Relaxed structures: Nb5Si3

A uniaxial stress strained Nb5Si3 along [100]. Positive strain is tensile. The atoms and the rest of the lattice relaxed, so that the only stress is the imposed one.

Nb5Si3 (I4/mcm), relaxed in HSE06:
{"group": "I4/mcm", "cell": {"a": 6.557, "c": 11.838}, "sites": [["Nb", "4c", 0, 0, 0], ["Nb", "16l", 0.1663, 0.3337, 0.3512], ["Si", "4a", 0, 0, 0.25], ["Si", "8h", 0.129, 0.371, 0]]}

Nb5Si3 (I4/mcm), -1.5% uniaxial strain along [100], relaxed in r2SCAN:
{"group": "Ibam", "cell": {"a": 6.487, "b": 6.603, "c": 11.935}, "sites": [["Nb", "4c", 0, 0, 0], ["Nb", "16k", 0.1663, 0.3335, 0.3511], ["Si", "4a", 0, 0, 0.25], ["Si", "8j", 0.1285, 0.3711, 0]]}

Nb5Si3 (I4/mcm), -1.5% uniaxial strain along [100], relaxed in PBEsol:
{"group": "Ibam", "cell": {"a": 6.45, "b": 6.565, "c": 11.864}, "sites": [["Nb", "4c", 0, 0, 0], ["Nb", "16k", 0.1658, 0.3339, 0.3507], ["Si", "4a", 0, 0, 0.25], ["Si", "8j", 0.1292, 0.3703, 0]]}

Nb5Si3 (I4/mcm), -1.5% uniaxial strain along [100], relaxed in HSE06:
{"group": "Ibam", "cell": {"a": 6.459, "b": 6.574, "c": 11.889}, "sites": [["Nb", "4c", 0, 0, 0], ["Nb", "16k", 0.1662, 0.3336, 0.351], ["Si", "4a", 0, 0, 0.25], ["Si", "8j", 0.1289, 0.3708, 0]]}

Nb5Si3 (I4/mcm), +1.5% uniaxial strain along [100], relaxed in r2SCAN:
{"group": "Ibam", "cell": {"a": 6.57, "b": 6.685, "c": 11.832}, "sites": [["Nb", "4c", 0, 0, 0], ["Nb", "16k", 0.1664, 0.3334, 0.1486], ["Si", "4a", 0, 0, 0.25], ["Si", "8j", 0.1285, 0.3714, 0.5]]}

Nb5Si3 (I4/mcm), +1.5% uniaxial strain along [100], relaxed in PBEsol:
{"group": "Ibam", "cell": {"a": 6.532, "b": 6.646, "c": 11.756}, "sites": [["Nb", "4c", 0, 0, 0], ["Nb", "16k", 0.1659, 0.3338, 0.1491], ["Si", "4a", 0, 0, 0.25], ["Si", "8j", 0.1292, 0.3706, 0.5]]}

Nb5Si3 (I4/mcm), +1.5% uniaxial strain along [100], relaxed in HSE06:
{"group": "Ibam", "cell": {"a": 6.541, "b": 6.655, "c": 11.79}, "sites": [["Nb", "4c", 0, 0, 0], ["Nb", "16k", 0.1663, 0.3335, 0.1487], ["Si", "4a", 0, 0, 0.25], ["Si", "8j", 0.1288, 0.371, 0.5]]}

Nb5Si3 (I4/mcm), +3% uniaxial strain along [100], relaxed in r2SCAN:
{"group": "Ibam", "cell": {"a": 6.554, "b": 6.783, "c": 11.785}, "sites": [["Nb", "4c", 0, 0, 0], ["Nb", "16k", 0.1664, 0.3332, 0.1484], ["Si", "4a", 0, 0, 0.25], ["Si", "8j", 0.1285, 0.3714, 0.5]]}

Nb5Si3 (I4/mcm), +3% uniaxial strain along [100], relaxed in PBEsol:
{"group": "Ibam", "cell": {"a": 6.517, "b": 6.744, "c": 11.705}, "sites": [["Nb", "4c", 0, 0, 0], ["Nb", "16k", 0.1658, 0.3337, 0.149], ["Si", "4a", 0, 0, 0.25], ["Si", "8j", 0.1292, 0.3706, 0.5]]}

Nb5Si3 (I4/mcm), +3% uniaxial strain along [100], relaxed in HSE06:
{"group": "Ibam", "cell": {"a": 6.526, "b": 6.754, "c": 11.744}, "sites": [["Nb", "4c", 0, 0, 0], ["Nb", "16k", 0.1663, 0.3333, 0.1486], ["Si", "4a", 0, 0, 0.25], ["Si", "8j", 0.1288, 0.3711, 0.5]]}

Nb5Si3 (I4/mcm), +3% uniaxial strain along [100], other dimensions held, relaxed in r2SCAN:
{"group": "Ibam", "cell": {"a": 6.586, "b": 6.783, "c": 11.882}, "sites": [["Nb", "4c", 0, 0, 0], ["Nb", "16k", 0.1665, 0.3331, 0.1483], ["Si", "4a", 0, 0, 0.25], ["Si", "8j", 0.1284, 0.3714, 0.5]]}

Nb5Si3 (I4/mcm), +3% uniaxial strain along [100], other dimensions held, relaxed in PBEsol:
{"group": "Ibam", "cell": {"a": 6.548, "b": 6.744, "c": 11.808}, "sites": [["Nb", "4c", 0, 0, 0], ["Nb", "16k", 0.166, 0.3336, 0.1488], ["Si", "4a", 0, 0, 0.25], ["Si", "8j", 0.1292, 0.3706, 0.5]]}

Nb5Si3 (I4/mcm), +3% uniaxial strain along [100], other dimensions held, relaxed in HSE06:
{"group": "Ibam", "cell": {"a": 6.557, "b": 6.754, "c": 11.838}, "sites": [["Nb", "4c", 0, 0, 0], ["Nb", "16k", 0.1664, 0.3333, 0.1484], ["Si", "4a", 0, 0, 0.25], ["Si", "8j", 0.1288, 0.371, 0.5]]}
